Relaxed structures: HgMgSe2

Biaxial strain was applied to HgMgSe2 in the (001) plane. Positive strain is tensile. Indices refer to the conventional cell of the ordered crystal (Pmc21). On the hexagonal axes of the simpler crystal in which Hg and Mg aren't told apart, (001) is of the type {0001}. The atoms and the rest of the lattice relaxed, so that the only stress is the imposed one.

HgMgSe2 (Pmc21), relaxed in HSE06 (our DFT code):
{"group": "Pmc2_1", "cell": {"a": 4.308, "b": 7.39, "c": 7.005}, "sites": [["Hg", "2b", 0.5, 0.3293, 0.5033], ["Mg", "2a", 0, 0.1686, 0.0061], ["Se", "2a", 0, 0.1575, 0.6375], ["Se", "2b", 0.5, 0.3268, 0.1215]]}

HgMgSe2 (Pmc21), relaxed in vdW-DF3-opt1 (Quantum ESPRESSO):
{"group": "Pmc2_1", "cell": {"a": 4.303, "b": 7.348, "c": 7.005}, "sites": [["Hg", "2b", 0.5, 0.3273, 0.5019], ["Mg", "2a", 0, 0.1699, 0.0063], ["Se", "2a", 0, 0.1557, 0.6396], ["Se", "2b", 0.5, 0.3266, 0.1205]]}

HgMgSe2 (Pmc21), relaxed in MS2 (VASP):
{"group": "Pmc2_1", "cell": {"a": 4.3, "b": 7.35, "c": 6.988}, "sites": [["Hg", "2b", 0.5, 0.325, 0.5018], ["Mg", "2a", 0, 0.171, 0.0068], ["Se", "2a", 0, 0.1554, 0.639], ["Se", "2b", 0.5, 0.329, 0.1208]]}

HgMgSe2 (Pmc21), relaxed in LDA (SIESTA):
{"group": "Pmc2_1", "cell": {"a": 4.3, "b": 7.313, "c": 6.954}, "sites": [["Hg", "2b", 0.5, 0.3272, 0.5039], ["Mg", "2a", 0, 0.1713, 0.0057], ["Se", "2a", 0, 0.1567, 0.6371], ["Se", "2b", 0.5, 0.3272, 0.1216]]}

HgMgSe2 (Pmc21), +1.2% biaxial strain in the (001) plane, relaxed in HSE06 (our DFT code):
{"group": "Pmc2_1", "cell": {"a": 4.36, "b": 7.478, "c": 6.935}, "sites": [["Hg", "2b", 0.5, 0.3296, 0.5059], ["Mg", "2a", 0, 0.1688, 0.008], ["Se", "2a", 0, 0.1579, 0.6352], ["Se", "2b", 0.5, 0.3271, 0.1192]]}

HgMgSe2 (Pmc21), +1.2% biaxial strain in the (001) plane, relaxed in PBEsol (our DFT code):
{"group": "Pmc2_1", "cell": {"a": 4.346, "b": 7.423, "c": 6.894}, "sites": [["Hg", "2b", 0.5, 0.3281, 0.5056], ["Mg", "2a", 0, 0.1702, 0.0086], ["Se", "2a", 0, 0.1583, 0.6345], ["Se", "2b", 0.5, 0.3286, 0.1196]]}

HgMgSe2 (Pmc21), +1.2% biaxial strain in the (001) plane, relaxed in r2SCAN (our DFT code):
{"group": "Pmc2_1", "cell": {"a": 4.36, "b": 7.469, "c": 6.938}, "sites": [["Hg", "2b", 0.5, 0.3292, 0.5056], ["Mg", "2a", 0, 0.1691, 0.0081], ["Se", "2a", 0, 0.1567, 0.6363], ["Se", "2b", 0.5, 0.3263, 0.1183]]}

HgMgSe2 (Pmc21), +1.2% biaxial strain in the (001) plane, relaxed in vdW-DF3-opt1 (Quantum ESPRESSO):
{"group": "Pmc2_1", "cell": {"a": 4.355, "b": 7.437, "c": 6.93}, "sites": [["Hg", "2b", 0.5, 0.3276, 0.5048], ["Mg", "2a", 0, 0.1701, 0.0084], ["Se", "2a", 0, 0.1561, 0.6371], ["Se", "2b", 0.5, 0.3268, 0.118]]}

HgMgSe2 (Pmc21), +1.2% biaxial strain in the (001) plane, relaxed in MS2 (VASP):
{"group": "Pmc2_1", "cell": {"a": 4.352, "b": 7.437, "c": 6.915}, "sites": [["Hg", "2b", 0.5, 0.3264, 0.5054], ["Mg", "2a", 0, 0.1709, 0.0083], ["Se", "2a", 0, 0.156, 0.636], ["Se", "2b", 0.5, 0.3284, 0.1186]]}

HgMgSe2 (Pmc21), +2.4% biaxial strain in the (001) plane, relaxed in HSE06 (our DFT code):
{"group": "Pmc2_1", "cell": {"a": 4.412, "b": 7.567, "c": 6.867}, "sites": [["Hg", "2b", 0.5, 0.3297, 0.5082], ["Mg", "2a", 0, 0.1689, 0.0101], ["Se", "2a", 0, 0.1582, 0.633], ["Se", "2b", 0.5, 0.3274, 0.117]]}

HgMgSe2 (Pmc21), +2.4% biaxial strain in the (001) plane, relaxed in PBEsol (our DFT code):
{"group": "Pmc2_1", "cell": {"a": 4.398, "b": 7.511, "c": 6.818}, "sites": [["Hg", "2b", 0.5, 0.3282, 0.5082], ["Mg", "2a", 0, 0.1703, 0.011], ["Se", "2a", 0, 0.1588, 0.6322], ["Se", "2b", 0.5, 0.329, 0.1169]]}

HgMgSe2 (Pmc21), +2.4% biaxial strain in the (001) plane, relaxed in r2SCAN (our DFT code):
{"group": "Pmc2_1", "cell": {"a": 4.412, "b": 7.558, "c": 6.868}, "sites": [["Hg", "2b", 0.5, 0.3296, 0.5083], ["Mg", "2a", 0, 0.1692, 0.01], ["Se", "2a", 0, 0.1571, 0.6339], ["Se", "2b", 0.5, 0.3264, 0.116]]}

HgMgSe2 (Pmc21), +2.4% biaxial strain in the (001) plane, relaxed in vdW-DF3-opt1 (Quantum ESPRESSO):
{"group": "Pmc2_1", "cell": {"a": 4.406, "b": 7.525, "c": 6.854}, "sites": [["Hg", "2b", 0.5, 0.3278, 0.5075], ["Mg", "2a", 0, 0.1703, 0.0107], ["Se", "2a", 0, 0.1564, 0.6347], ["Se", "2b", 0.5, 0.3271, 0.1154]]}

HgMgSe2 (Pmc21), +2.4% biaxial strain in the (001) plane, relaxed in MS2 (VASP):
{"group": "Pmc2_1", "cell": {"a": 4.403, "b": 7.525, "c": 6.844}, "sites": [["Hg", "2b", 0.5, 0.3272, 0.5082], ["Mg", "2a", 0, 0.1708, 0.0102], ["Se", "2a", 0, 0.1566, 0.6336], ["Se", "2b", 0.5, 0.3283, 0.1163]]}

HgMgSe2 (Pmc21), +3.6% biaxial strain in the (001) plane, relaxed in HSE06 (our DFT code):
{"group": "Pmc2_1", "cell": {"a": 4.464, "b": 7.655, "c": 6.799}, "sites": [["Hg", "2b", 0.5, 0.3298, 0.5102], ["Mg", "2a", 0, 0.1689, 0.0122], ["Se", "2a", 0, 0.1586, 0.631], ["Se", "2b", 0.5, 0.3277, 0.1149]]}

HgMgSe2 (Pmc21), +3.6% biaxial strain in the (001) plane, relaxed in PBEsol (our DFT code):
{"group": "Pmc2_1", "cell": {"a": 4.45, "b": 7.599, "c": 6.74}, "sites": [["Hg", "2b", 0.5, 0.3284, 0.5106], ["Mg", "2a", 0, 0.1703, 0.0136], ["Se", "2a", 0, 0.1593, 0.6299], ["Se", "2b", 0.5, 0.3293, 0.1143]]}

HgMgSe2 (Pmc21), +3.6% biaxial strain in the (001) plane, relaxed in r2SCAN (our DFT code):
{"group": "Pmc2_1", "cell": {"a": 4.464, "b": 7.646, "c": 6.798}, "sites": [["Hg", "2b", 0.5, 0.3299, 0.5107], ["Mg", "2a", 0, 0.1692, 0.0121], ["Se", "2a", 0, 0.1576, 0.6317], ["Se", "2b", 0.5, 0.3266, 0.1138]]}

HgMgSe2 (Pmc21), +3.6% biaxial strain in the (001) plane, relaxed in vdW-DF3-opt1 (Quantum ESPRESSO):
{"group": "Pmc2_1", "cell": {"a": 4.458, "b": 7.613, "c": 6.779}, "sites": [["Hg", "2b", 0.5, 0.3279, 0.5101], ["Mg", "2a", 0, 0.1705, 0.013], ["Se", "2a", 0, 0.1567, 0.6323], ["Se", "2b", 0.5, 0.3274, 0.1129]]}

HgMgSe2 (Pmc21), +3.6% biaxial strain in the (001) plane, relaxed in MS2 (VASP):
{"group": "Pmc2_1", "cell": {"a": 4.455, "b": 7.613, "c": 6.774}, "sites": [["Hg", "2b", 0.5, 0.3275, 0.5104], ["Mg", "2a", 0, 0.1707, 0.0125], ["Se", "2a", 0, 0.1571, 0.6314], ["Se", "2b", 0.5, 0.3283, 0.114]]}

HgMgSe2 (Pmc21), +3.6% biaxial strain in the (001) plane, relaxed in LDA (SIESTA):
{"group": "Pmc2_1", "cell": {"a": 4.454, "b": 7.576, "c": 6.691}, "sites": [["Hg", "2b", 0.5, 0.3282, 0.5131], ["Mg", "2a", 0, 0.1713, 0.0137], ["Se", "2a", 0, 0.1585, 0.6286], ["Se", "2b", 0.5, 0.3283, 0.1129]]}

HgMgSe2 (Pmc21), +3.6% biaxial strain in the (001) plane, other dimensions held, relaxed in HSE06 (our DFT code):
{"group": "Pmc2_1", "cell": {"a": 4.464, "b": 7.655, "c": 7.004}, "sites": [["Hg", "2b", 0.5, 0.3304, 0.5069], ["Mg", "2a", 0, 0.1681, 0.0087], ["Se", "2a", 0, 0.1591, 0.6336], ["Se", "2b", 0.5, 0.3273, 0.1191]]}

HgMgSe2 (Pmc21), +3.6% biaxial strain in the (001) plane, other dimensions held, relaxed in PBEsol (our DFT code):
{"group": "Pmc2_1", "cell": {"a": 4.45, "b": 7.599, "c": 6.97}, "sites": [["Hg", "2b", 0.5, 0.3297, 0.5068], ["Mg", "2a", 0, 0.1692, 0.0091], ["Se", "2a", 0, 0.1601, 0.6327], ["Se", "2b", 0.5, 0.3285, 0.1197]]}

HgMgSe2 (Pmc21), +3.6% biaxial strain in the (001) plane, other dimensions held, relaxed in r2SCAN (our DFT code):
{"group": "Pmc2_1", "cell": {"a": 4.464, "b": 7.646, "c": 7.01}, "sites": [["Hg", "2b", 0.5, 0.3302, 0.5068], ["Mg", "2a", 0, 0.1684, 0.0087], ["Se", "2a", 0, 0.1579, 0.6347], ["Se", "2b", 0.5, 0.3263, 0.1181]]}

HgMgSe2 (Pmc21), +3.6% biaxial strain in the (001) plane, other dimensions held, relaxed in vdW-DF3-opt1 (Quantum ESPRESSO):
{"group": "Pmc2_1", "cell": {"a": 4.458, "b": 7.613, "c": 7.005}, "sites": [["Hg", "2b", 0.5, 0.3291, 0.5063], ["Mg", "2a", 0, 0.1693, 0.0089], ["Se", "2a", 0, 0.1576, 0.6352], ["Se", "2b", 0.5, 0.3266, 0.1179]]}

HgMgSe2 (Pmc21), +3.6% biaxial strain in the (001) plane, other dimensions held, relaxed in MS2 (VASP):
{"group": "Pmc2_1", "cell": {"a": 4.455, "b": 7.613, "c": 6.988}, "sites": [["Hg", "2b", 0.5, 0.328, 0.5067], ["Mg", "2a", 0, 0.1696, 0.0088], ["Se", "2a", 0, 0.1577, 0.6344], ["Se", "2b", 0.5, 0.3278, 0.1184]]}
